Relaxed structures: HfZr3O

In HfZr3O, one O atom in 7 was replaced by S or Se. All runs used one cell of 35 atoms, in which the atoms and the lattice relaxed.

S substituting for O in HfZr3O (R-3m), 1 in 7, relaxed in r2SCAN:
{"group": "R-3", "cell": {"a": 17.139, "c": 7.933}, "sites": [["Hf", "3b", 0, 0, 0.5], ["Hf", "18f", 0.0476, 0.8098, 0.1655], ["O", "18f", 0.049, 0.8072, 0.6603], ["S", "3a", 0, 0, 0], ["Zr", "9d", 0, 0.5, 0.5], ["Zr", "18f", 0.023, 0.4029, 0.8386], ["Zr", "18f", 0.0253, 0.8978, 0.8203], ["Zr", "18f", 0.0724, 0.2171, 0.4996]]}

S substituting for O in HfZr3O (R-3m), 1 in 7, relaxed in PBEsol:
{"group": "R-3", "cell": {"a": 16.95, "c": 7.843}, "sites": [["Hf", "3b", 0, 0, 0.5], ["Hf", "18f", 0.0475, 0.8098, 0.165], ["O", "18f", 0.0492, 0.807, 0.6596], ["S", "3a", 0, 0, 0], ["Zr", "9d", 0, 0.5, 0.5], ["Zr", "18f", 0.0231, 0.4028, 0.8395], ["Zr", "18f", 0.0253, 0.8977, 0.82], ["Zr", "18f", 0.0724, 0.2174, 0.4997]]}

Se substituting for O in HfZr3O (R-3m), 1 in 7, relaxed in r2SCAN:
{"group": "R-3", "cell": {"a": 17.208, "c": 7.969}, "sites": [["Hf", "3b", 0, 0, 0.5], ["Hf", "18f", 0.0472, 0.8109, 0.1636], ["O", "18f", 0.0495, 0.8058, 0.657], ["Se", "3a", 0, 0, 0], ["Zr", "9d", 0, 0.5, 0.5], ["Zr", "18f", 0.0226, 0.4018, 0.8417], ["Zr", "18f", 0.0258, 0.8947, 0.8141], ["Zr", "18f", 0.0732, 0.2187, 0.4995]]}

Se substituting for O in HfZr3O (R-3m), 1 in 7, relaxed in PBEsol:
{"group": "R-3", "cell": {"a": 17.02, "c": 7.88}, "sites": [["Hf", "3b", 0, 0, 0.5], ["Hf", "18f", 0.0471, 0.811, 0.1631], ["O", "18f", 0.0498, 0.8056, 0.656], ["Se", "3a", 0, 0, 0], ["Zr", "9d", 0, 0.5, 0.5], ["Zr", "18f", 0.0227, 0.4015, 0.8429], ["Zr", "18f", 0.0258, 0.8947, 0.8134], ["Zr", "18f", 0.0733, 0.2192, 0.4996]]}
